Magnetic moments of LiBaFeF6 (P-31c)

The starting structure is that of LiSrNiF6 (P-31c), with Ni replaced by Fe, and Sr replaced by Ba.

VASP relaxed the atoms and the lattice in PBE+U, with PBE PAW potentials (Li_sv, F, Fe_pv, Ba_sv_GW), a 520 eV cutoff, Gaussian smearing of 0.05 eV, U = 5.3 eV on Fe d and 5×5×2 k-points along the computed cell's own vectors. r2SCAN was run once at that geometry, with no U, from the same starting spins. The spins are collinear and spin–orbit coupling is left out, so no moment has an orbital part. An atom's moment is the part within a sphere round it, so the atoms' moments needn't add up to the cell's. In a test, such moments on V to Ni lay typically 0.2 to 0.4 μB from measured ordered moments. In a test, a search of spin orders like the one below ended with antiparallel spins for three in four known antiferromagnets, and with parallel ones for seven in eight ferromagnets.

Computing times, on virtual CPUs of a shared Intel Xeon server
Method | k-points | Work | Runs | Total CPU time
PBE+U (VASP) | 5×5×2 | 1 cell of 18 atoms, relaxed | 3 | 35 min
r2SCAN (VASP) | 5×5×2 | 1 cell of 18 atoms, fixed geometry | 1 | 44 min
A total includes any relaxation, mostly from another method's geometry, and further runs for band edges, spin states, other properties or references, whose cells and meshes can differ.

The PBE+U formation energy is against the pure elements, each relaxed by the same method but with no U on Fe. It includes the fitted corrections of Wang et al. (2021) that the Materials Project uses: −0.462 eV for each F and −2.256 eV for each Fe. In a test on known compounds, such values lay typically 0.05 eV per atom from measured enthalpies, and over 0.18 in one case of ten. It doesn't show whether the crystal is stable against other compounds.

Property | Method and value
Net spin moment of the 18-atom cell | PBE+U gives 10.00 μB, r2SCAN gives 10.00 μB
Formation energy | PBE+U gives −3.345 eV/atom
Volume | PBE+U gives 15.32 Å³ per atom

In PBE+U the state given has parallel spins, and a gap at the computed k-points. Its spins started with sizes of 5 μB on Fe. The crystal was first relaxed from a start with parallel spins, and one other pattern of signs was then tried at that geometry. The first state is the one given. The other had antiparallel spins that cancel, and lay within 1 meV per atom of Fe of it, above or below. So small a difference leaves the true order open. The relaxation kept the symmetry of the atoms and their starting spins. Any distortions of under 0.02 Å were then averaged out.

The crystal is trigonal (P-31c). Its 18-atom cell in extended XYZ format, in Å:
18
Lattice="5.3439 0 0 -2.672 4.628 0 0 0 11.152" pbc="T T T"
Li 0 3.085 2.788
Li 2.672 1.543 8.364
F 2.023 0.069 1.667
F 1.601 2.91 7.243
F -0.649 4.559 7.243
F -0.952 1.787 7.243
F 3.624 2.841 3.909
F 4.273 1.718 1.667
F 1.72 2.841 1.667
F 3.321 0.069 3.909
F -1.601 2.91 9.485
F 1.071 1.718 3.909
F 0.649 4.559 9.485
F 0.952 1.787 9.485
Fe 2.672 1.543 2.788
Fe 0 3.085 8.364
Ba 0 0 0
Ba 0 0 5.576

Spin moments in μB, in the same order of atoms:
PBE+U: 0.00 0.00 0.08 0.08 0.08 0.08 0.08 0.08 0.08 0.08 0.08 0.08 0.08 0.08 4.42 4.42 0.00 0.00
r2SCAN: 0.00 0.00 0.10 0.10 0.10 0.10 0.10 0.10 0.10 0.10 0.10 0.10 0.10 0.10 4.29 4.29 0.00 0.00